Monoclinic Au3Al3Se5S from first principles

Au3Al3Se5S was derived from AuAlS2 (R-3m) by replacing 83.3% of the S by Se in an ordered pattern.

HSE06: hybrid DFT (our DFT code), gave the structure
r2SCAN: meta-GGA DFT (our DFT code), relaxed for itself
r2SCAN+SOC: meta-GGA DFT (our DFT code), relaxed for itself

Computing times, on virtual CPUs of a shared AMD EPYC server
Method | k-points | One run
HSE06 (our DFT code) | 3×3×2 | 1.8 min on 1 CPU
r2SCAN (our DFT code) | 5×5×4 | 2.4 min on 1 CPU
r2SCAN+SOC (our DFT code) | 5×5×4 | 2.6 min on 2 CPUs
HISS (our DFT code) | 3×3×2 | 2.3 min on 1 CPU
One run is the wall time to compute the 12-atom cell from scratch, at fixed geometry with those k-points, plus any analysis of its bands, orbitals and charges, which differs between methods. Semilocal runs correct the energies, forces and stresses of HSE06 (our DFT code) and HISS (our DFT code) for a coarse k-mesh, and a single run's time leaves them out.

The formation energy's elemental references include the S8 molecule. The HSE06 k-mesh is coarse, which can put its gap about 0.05 eV off.

Property | Method and value
Band gap (eV) | HSE06 gives 2.02, r2SCAN gives 1.61, r2SCAN+SOC gives 1.53
Formation energy (eV/atom) | HSE06 gives −0.676, r2SCAN gives −0.660, r2SCAN+SOC gives −0.645
Volume per atom (Å³) | HSE06 gives 22.38, r2SCAN gives 22.30, r2SCAN+SOC gives 22.25
Bulk modulus (GPa) | HSE06 gives 70, r2SCAN gives 72
Shear modulus (GPa) | HSE06 gives 25, r2SCAN gives 24
Debye temperature from elasticity (K) | HSE06 gives 228, r2SCAN gives 223

In HSE06 the gap is indirect. Local-orbital PBEsol+D3(BJ) in the program SIESTA has no result, as its relaxation didn't settle in 14 steps.

At 0 K, PBEsol in our DFT code finds a vibration that is very soft or unstable, though the hybrid HISS in our DFT code finds no imaginary vibration at the zone centre. Its HSE06 energy of mixing from AuAlS2 and AuAlSe2 in the R-3m structure is +7 meV/atom.

The crystal is monoclinic, Cm (No. 8), with a = 6.452 Å, b = 11.181 Å, c = 7.750 Å, β = 106.2°. Its sites are Al 4b (0.164, 0.3390, 0.503), 2a (0.175, 0, 0.503); Se 4b (0.274, 0.1678, 0.326), 2a (0.774, 0, 0.315), 4b (0.060, 0.1662, 0.680); S 2a (0.559, 0, 0.673); Au 4b (0.168, 0.1629, 0.003), 2a (0.662, 0, 0.986).